Relaxed structures: NiIn2

One point defect at a time was put into NiIn2: In vacancy; H interstitial. The perfect cell has 24 atoms. Its lattice was held, and the atoms relaxed.

A neutral In vacancy in NiIn2 (Fm-3m), 24-atom cell, relaxed in r2SCAN (VASP):
{"group": "F-43m", "cell": {"a": 12.339}, "sites": [["In", "4a", 0, 0, 0], ["In", "4b", 0, 0, 0.5], ["In", "4c", 0.25, 0.25, 0.25], ["In", "24f", 0, 0, 0.2484], ["In", "24g", 0.0086, 0.25, 0.75], ["Ni", "16e", 0.1216, 0.1216, 0.6216], ["Ni", "16e", 0.1255, 0.1255, 0.1255]]}

A neutral In vacancy in NiIn2 (Fm-3m), 24-atom cell, relaxed in PBEsol (Quantum ESPRESSO):
{"group": "F-43m", "cell": {"a": 12.248}, "sites": [["In", "4a", 0, 0, 0], ["In", "4b", 0, 0, 0.5], ["In", "4c", 0.25, 0.25, 0.25], ["In", "24f", 0, 0, 0.2486], ["In", "24g", 0.0094, 0.25, 0.75], ["Ni", "16e", 0.1216, 0.1216, 0.6216], ["Ni", "16e", 0.1255, 0.1255, 0.1255]]}

A neutral H interstitial in NiIn2 (Fm-3m), 24-atom cell, relaxed in r2SCAN (VASP):
{"group": "I4mm", "cell": {"a": 8.725, "c": 12.339}, "sites": [["H", "2a", 0, 0, 0.8781], ["In", "8d", 0, 0.2466, 0.3809], ["In", "8d", 0, 0.248, 0.1294], ["In", "8d", 0, 0.2502, 0.6312], ["In", "8d", 0, 0.2603, 0.8783], ["Ni", "2a", 0, 0, 0.5076], ["Ni", "2a", 0, 0, 0.9994], ["Ni", "4b", 0, 0.5, 0.0073], ["Ni", "8c", 0.2489, 0.2489, 0.2553]]}

A neutral H interstitial in NiIn2 (Fm-3m), 24-atom cell, relaxed in PBEsol (Quantum ESPRESSO):
{"group": "I4mm", "cell": {"a": 8.66, "c": 12.248}, "sites": [["H", "2a", 0, 0, 0.8761], ["In", "8d", 0, 0.2468, 0.381], ["In", "8d", 0, 0.248, 0.1295], ["In", "8d", 0, 0.2503, 0.6313], ["In", "8d", 0, 0.2602, 0.8785], ["Ni", "2a", 0, 0, 0.5078], ["Ni", "2a", 0, 0, 0.9992], ["Ni", "4b", 0, 0.5, 0.0074], ["Ni", "8c", 0.2488, 0.2488, 0.2553]]}
